Relaxed structures: IrSbSe

In IrSbSe, one Sb atom in 8 was replaced by Ge, Sn or Bi. All runs used one cell of 24 atoms, in which the atoms and the lattice relaxed.

IrSbSe (P213), relaxed in r2SCAN (VASP):
{"group": "P2_13", "cell": {"a": 6.23}, "sites": [["Ir", "4a", 0.2459, 0.7459, 0.7541], ["Sb", "4a", 0.1259, 0.8741, 0.3741], ["Se", "4a", 0.1297, 0.3703, 0.6297]]}

Ge substituting for Sb in IrSbSe (P213), 1 in 8, relaxed in r2SCAN (VASP):
{"group": "R3", "cell": {"a": 8.76, "c": 21.552}, "sites": [["Ge", "3a", 0, 0, 0.6876], ["Ir", "3a", 0, 0, 0.3723], ["Ir", "3a", 0, 0, 0.8732], ["Ir", "9b", 0.0049, 0.508, 0.3754], ["Ir", "9b", 0.1629, 0.8263, 0.2088], ["Sb", "3a", 0, 0, 0.1859], ["Sb", "9b", 0.0018, 0.2514, 0.4375], ["Sb", "9b", 0.0822, 0.4152, 0.6048], ["Se", "3a", 0, 0, 0.0635], ["Se", "3a", 0, 0, 0.5689], ["Se", "9b", 0.0846, 0.6706, 0.9783], ["Se", "9b", 0.0884, 0.6726, 0.478]]}

Ge substituting for Sb in IrSbSe (P213), 1 in 8, relaxed in PBEsol (VASP):
{"group": "R3", "cell": {"a": 8.697, "c": 21.414}, "sites": [["Ge", "3a", 0, 0, 0.3115], ["Ir", "3a", 0, 0, 0.1278], ["Ir", "3a", 0, 0, 0.6288], ["Ir", "9b", 0.0048, 0.5101, 0.1242], ["Ir", "9b", 0.1607, 0.8239, 0.9576], ["Sb", "3a", 0, 0, 0.8136], ["Sb", "9b", 0.0003, 0.2507, 0.5627], ["Sb", "9b", 0.0022, 0.2525, 0.0621], ["Se", "3a", 0, 0, 0.4311], ["Se", "3a", 0, 0, 0.9369], ["Se", "9b", 0.003, 0.7508, 0.6883], ["Se", "9b", 0.0053, 0.7548, 0.1886]]}

Sn substituting for Sb in IrSbSe (P213), 1 in 8, relaxed in r2SCAN (VASP):
{"group": "R3", "cell": {"a": 8.82, "c": 21.558}, "sites": [["Ir", "3a", 0, 0, 0.1274], ["Ir", "3a", 0, 0, 0.6274], ["Ir", "9b", 0.0029, 0.5059, 0.1244], ["Ir", "9b", 0.0069, 0.509, 0.6238], ["Sb", "3a", 0, 0, 0.8125], ["Sb", "9b", 0.0833, 0.4158, 0.2293], ["Sb", "9b", 0.0836, 0.4166, 0.7288], ["Se", "3a", 0, 0, 0.4357], ["Se", "3a", 0, 0, 0.935], ["Se", "9b", 0.0059, 0.7522, 0.6882], ["Se", "9b", 0.0059, 0.7529, 0.1887], ["Sn", "3a", 0, 0, 0.3121]]}

Sn substituting for Sb in IrSbSe (P213), 1 in 8, relaxed in PBEsol (VASP):
{"group": "R3", "cell": {"a": 8.759, "c": 21.4}, "sites": [["Ir", "3a", 0, 0, 0.1285], ["Ir", "3a", 0, 0, 0.6286], ["Ir", "9b", 0.0043, 0.509, 0.1241], ["Ir", "9b", 0.008, 0.5119, 0.6235], ["Sb", "3a", 0, 0, 0.8118], ["Sb", "9b", 0.001, 0.251, 0.5629], ["Sb", "9b", 0.0016, 0.2509, 0.0624], ["Se", "3a", 0, 0, 0.4359], ["Se", "3a", 0, 0, 0.9353], ["Se", "9b", 0.005, 0.7517, 0.6881], ["Se", "9b", 0.0052, 0.7526, 0.1886], ["Sn", "3a", 0, 0, 0.3113]]}

Bi substituting for Sb in IrSbSe (P213), 1 in 8, relaxed in r2SCAN (VASP):
{"group": "R3", "cell": {"a": 8.847, "c": 21.569}, "sites": [["Bi", "3a", 0, 0, 0.312], ["Ir", "3a", 0, 0, 0.1276], ["Ir", "3a", 0, 0, 0.6271], ["Ir", "9b", 0.0031, 0.5053, 0.1243], ["Ir", "9b", 0.0101, 0.5089, 0.6239], ["Sb", "3a", 0, 0, 0.8119], ["Sb", "9b", 0.0835, 0.4167, 0.2292], ["Sb", "9b", 0.0849, 0.4167, 0.7293], ["Se", "3a", 0, 0, 0.4373], ["Se", "3a", 0, 0, 0.9342], ["Se", "9b", 0.0064, 0.752, 0.1885], ["Se", "9b", 0.0074, 0.7533, 0.6882]]}

Bi substituting for Sb in IrSbSe (P213), 1 in 8, relaxed in PBEsol (VASP):
{"group": "R3", "cell": {"a": 8.785, "c": 21.41}, "sites": [["Bi", "3a", 0, 0, 0.3116], ["Ir", "3a", 0, 0, 0.1287], ["Ir", "3a", 0, 0, 0.6282], ["Ir", "9b", 0.0045, 0.5081, 0.1239], ["Ir", "9b", 0.0111, 0.5118, 0.6235], ["Sb", "3a", 0, 0, 0.8111], ["Sb", "9b", 0.0004, 0.2494, 0.0628], ["Sb", "9b", 0.0015, 0.2507, 0.5628], ["Se", "3a", 0, 0, 0.4377], ["Se", "3a", 0, 0, 0.9344], ["Se", "9b", 0.0055, 0.7516, 0.1883], ["Se", "9b", 0.0066, 0.7529, 0.6881]]}
